Relaxed structures: Pb3F5I

Shear strain was applied to Pb3F5I between [010] and [100]. The strain is the decrease of the right angle between them, in hundredths of a radian. Indices refer to the conventional cell of the ordered crystal (Cmc21). Only the atoms relaxed in the strained cells.

Pb3F5I (Cmc21), relaxed in r2SCAN (VASP):
{"group": "Cmc2_1", "cell": {"a": 4.341, "b": 7.441, "c": 22.607}, "sites": [["F", "4a", 0, 0.0163, 0.1181], ["F", "4a", 0, 0.0206, 0.3775], ["F", "4a", 0, 0.2952, 0.9149], ["F", "4a", 0, 0.3323, 0.4709], ["F", "4a", 0, 0.3353, 0.0426], ["I", "4a", 0, 0.315, 0.7437], ["Pb", "4a", 0, 0.0418, 0.9914], ["Pb", "4a", 0, 0.3301, 0.366], ["Pb", "4a", 0, 0.3475, 0.1449]]}

Pb3F5I (Cmc21), relaxed in PBEsol (VASP):
{"group": "Cmc2_1", "cell": {"a": 4.339, "b": 7.308, "c": 22.352}, "sites": [["F", "4a", 0, 0.0164, 0.1199], ["F", "4a", 0, 0.0198, 0.3744], ["F", "4a", 0, 0.3, 0.9142], ["F", "4a", 0, 0.3282, 0.4709], ["F", "4a", 0, 0.3399, 0.0434], ["I", "4a", 0, 0.3114, 0.7453], ["Pb", "4a", 0, 0.0447, 0.9908], ["Pb", "4a", 0, 0.338, 0.3644], ["Pb", "4a", 0, 0.349, 0.1467]]}

Pb3F5I (Cmc21), +1.2% shear strain between [010] and [100], relaxed in r2SCAN (VASP):
{"group": "P2_1", "cell": {"a": 4.285, "b": 22.601, "c": 4.33, "beta": 119.47}, "sites": [["F", "2a", 0.0152, 0.882, 0.9835], ["F", "2a", 0.0206, 0.6222, 0.9808], ["F", "2a", 0.2865, 0.085, 0.6937], ["F", "2a", 0.3309, 0.9574, 0.6611], ["F", "2a", 0.3376, 0.5292, 0.6723], ["I", "2a", 0.32, 0.2563, 0.6891], ["Pb", "2a", 0.0373, 0.0086, 0.9554], ["Pb", "2a", 0.3115, 0.6341, 0.6522], ["Pb", "2a", 0.3462, 0.8551, 0.6521]]}

Pb3F5I (Cmc21), +1.2% shear strain between [010] and [100], relaxed in PBEsol (VASP):
{"group": "P2_1", "cell": {"a": 4.229, "b": 22.353, "c": 4.274, "beta": 118.7}, "sites": [["F", "2a", 0.0159, 0.8801, 0.984], ["F", "2a", 0.0191, 0.6255, 0.9803], ["F", "2a", 0.2926, 0.0857, 0.6923], ["F", "2a", 0.3328, 0.5292, 0.6754], ["F", "2a", 0.3366, 0.9566, 0.6584], ["I", "2a", 0.3162, 0.2547, 0.6919], ["Pb", "2a", 0.0397, 0.0092, 0.9521], ["Pb", "2a", 0.3239, 0.6357, 0.6496], ["Pb", "2a", 0.348, 0.8534, 0.6513]]}

Pb3F5I (Cmc21), +2.4% shear strain between [010] and [100], relaxed in r2SCAN (VASP):
{"group": "P2_1", "cell": {"a": 4.262, "b": 22.601, "c": 4.342, "beta": 119.24}, "sites": [["F", "2a", 0.0306, 0.618, 0.0167], ["F", "2a", 0.038, 0.8778, 0.0197], ["F", "2a", 0.3308, 0.0426, 0.6596], ["F", "2a", 0.3348, 0.4707, 0.6746], ["F", "2a", 0.4043, 0.9152, 0.6907], ["I", "2a", 0.3674, 0.7437, 0.6926], ["Pb", "2a", 0.0808, 0.4913, 0.0486], ["Pb", "2a", 0.3073, 0.1449, 0.6525], ["Pb", "2a", 0.3421, 0.3658, 0.6469]]}

Pb3F5I (Cmc21), +2.4% shear strain between [010] and [100], relaxed in PBEsol (VASP):
{"group": "P2_1", "cell": {"a": 4.207, "b": 22.353, "c": 4.296, "beta": 118.7}, "sites": [["F", "2a", 0.0152, 0.8802, 0.9844], ["F", "2a", 0.0173, 0.6253, 0.9801], ["F", "2a", 0.2908, 0.0855, 0.6877], ["F", "2a", 0.3346, 0.9566, 0.6571], ["F", "2a", 0.3358, 0.5292, 0.678], ["I", "2a", 0.3208, 0.2548, 0.695], ["Pb", "2a", 0.0343, 0.0092, 0.9485], ["Pb", "2a", 0.3159, 0.6357, 0.6427], ["Pb", "2a", 0.3472, 0.8534, 0.6517]]}

Pb3F5I (Cmc21), +3.6% shear strain between [010] and [100], relaxed in r2SCAN (VASP):
{"group": "P2_1", "cell": {"a": 4.24, "b": 22.601, "c": 4.343, "beta": 118.72}, "sites": [["F", "2a", 0.0294, 0.618, 0.0172], ["F", "2a", 0.0366, 0.8778, 0.0207], ["F", "2a", 0.332, 0.0427, 0.6585], ["F", "2a", 0.3343, 0.4706, 0.6765], ["F", "2a", 0.4021, 0.9154, 0.689], ["I", "2a", 0.3657, 0.7438, 0.6963], ["Pb", "2a", 0.0791, 0.4912, 0.0525], ["Pb", "2a", 0.3089, 0.1449, 0.6529], ["Pb", "2a", 0.343, 0.3657, 0.6433]]}

Pb3F5I (Cmc21), +3.6% shear strain between [010] and [100], relaxed in PBEsol (VASP):
{"group": "P2_1", "cell": {"a": 4.185, "b": 22.353, "c": 4.319, "beta": 118.71}, "sites": [["F", "2a", 0.0146, 0.8802, 0.985], ["F", "2a", 0.0151, 0.6252, 0.9794], ["F", "2a", 0.2908, 0.0854, 0.6854], ["F", "2a", 0.3329, 0.9566, 0.6569], ["F", "2a", 0.3383, 0.5293, 0.6799], ["I", "2a", 0.3258, 0.2548, 0.6982], ["Pb", "2a", 0.0283, 0.0093, 0.9447], ["Pb", "2a", 0.3103, 0.6359, 0.6382], ["Pb", "2a", 0.3465, 0.8534, 0.6526]]}
